Crystal record: InBAl2Sb2AsP (Pm)

This crystal was modelled from InGaAl2Sb4 (Pmm2; itself made from InAlSb2 by substitution) by replacing Ga by B, then replacing 50% of the Sb by P in an ordered pattern, then making a 2 + 2 superlattice of P and As (010) planes (on the ordered crystal's own axes).

The geometry is from PBEsol (VASP, 520 eV cutoff) under symmetry constraints. Values from the machine-learned potential MACE-MPA-0 follow a separate relaxation.

Computing times, on virtual CPUs of a shared server
Method | k-points | One run
PBEsol (VASP) | 8×6×2 | 2.5 min on 6 CPUs
MACE-MPA-0 | n/a | under 1 s on 1 CPU
One run is the wall time to compute the 16-atom cell from scratch, at fixed geometry with those k-points, plus any analysis of its bands, orbitals and charges, which differs between methods.

A machine-learned potential finds that this structure, once disturbed, distorts and gains at least 16 meV per atom. The density of states is a broadened average over interpolated bands, and can be 20% or more from the value at the Fermi level itself. The formation energy's elemental references include orthorhombic P.

The crystal is monoclinic (Pm). Its primitive cell in extended XYZ format, in Å:
16
Lattice="0 -3.9922 0 -5.7692 0 -0.0003 -0.0009 0 -16.3503" pbc="T T T"
Al -0.162 0 -14.478
Al -0.179 0 -6.323
Al -0.172 0 -9.918
Al -0.164 0 -1.978
B -2.873 -1.996 -0.031
B -2.783 -1.996 -8.145
In -2.795 -1.996 -12.244
In -2.709 -1.996 -4.109
Sb -4.248 -1.996 -14.59
Sb -4.242 -1.996 -6.402
Sb -4.235 -1.996 -9.891
Sb -4.252 -1.996 -1.82
As -1.761 0 -0.046
As -1.125 0 -12.207
P -1.773 0 -8.13
P -1.149 0 -4.141

Formation energy (eV/atom): PBEsol gives 0.029, MACE-MPA-0 gives −0.006
Volume per atom (Å³): PBEsol gives 23.54, MACE-MPA-0 gives 24.16
Bulk modulus (GPa): MACE-MPA-0 gives 64
Density of states within 0.4 eV of E_F (states/eV per atom): PBEsol gives 0.08

It has no band gap in PBEsol.

At 0 K, MACE-MPA-0 finds no imaginary vibration in a supercell of 64 atoms. In PBEsol it is unstable against its elements.